Relaxed structures: MgCl2

The crystal structure of MgCl2 was changed from R-3m to octahedral (1T), Pmma or P-4m2. The composition was held, and the atoms and the lattice relaxed within each structure's symmetry.

MgCl2 (R-3m), relaxed in r2SCAN+D4 (VASP):
{"group": "R-3m", "cell": {"a": 3.619, "c": 17.664}, "sites": [["Cl", "6c", 0, 0, 0.2561], ["Mg", "3a", 0, 0, 0]]}

MgCl2 (P-3m1), relaxed in LDA (SIESTA):
{"group": "P-3m1", "cell": {"a": 3.581, "c": 5.652}, "sites": [["Cl", "2d", "1/3", "2/3", 0.2438], ["Mg", "1a", 0, 0, 0]]}

MgCl2 (Pmma), relaxed in PBE+D3(BJ) (VASP):
{"group": "Pmma", "cell": {"a": 6.211, "b": 3.591, "c": 6.102}, "sites": [["Cl", "2e", 0.25, 0, 0.2921], ["Cl", "2f", 0.25, 0.5, 0.818], ["Mg", "2a", 0, 0, 0]]}

MgCl2 (Pmma), relaxed in r2SCAN+D4 (VASP):
{"group": "Pmma", "cell": {"a": 6.207, "b": 3.598, "c": 6.11}, "sites": [["Cl", "2e", 0.25, 0, 0.2905], ["Cl", "2f", 0.25, 0.5, 0.8211], ["Mg", "2a", 0, 0, 0]]}

MgCl2 (Pmma), relaxed in LDA (SIESTA):
{"group": "Pmma", "cell": {"a": 6.184, "b": 3.522, "c": 5.89}, "sites": [["Cl", "2e", 0.25, 0, 0.302], ["Cl", "2f", 0.25, 0.5, 0.809], ["Mg", "2a", 0, 0, 0]]}

MgCl2 (P-4m2), relaxed in PBE+D3(BJ) (VASP):
{"group": "P-4m2", "cell": {"a": 3.851, "c": 5.293}, "sites": [["Cl", "2g", 0, 0.5, 0.2551], ["Mg", "1b", 0.5, 0.5, 0]]}

MgCl2 (P-4m2), relaxed in LDA (Quantum ESPRESSO):
{"group": "P-4m2", "cell": {"a": 3.801, "c": 5.033}, "sites": [["Cl", "2g", 0, 0.5, 0.2663], ["Mg", "1b", 0.5, 0.5, 0]]}

MgCl2 (P-4m2), relaxed in r2SCAN+D4 (VASP):
{"group": "P-4m2", "cell": {"a": 3.856, "c": 5.292}, "sites": [["Cl", "2g", 0, 0.5, 0.2519], ["Mg", "1b", 0.5, 0.5, 0]]}
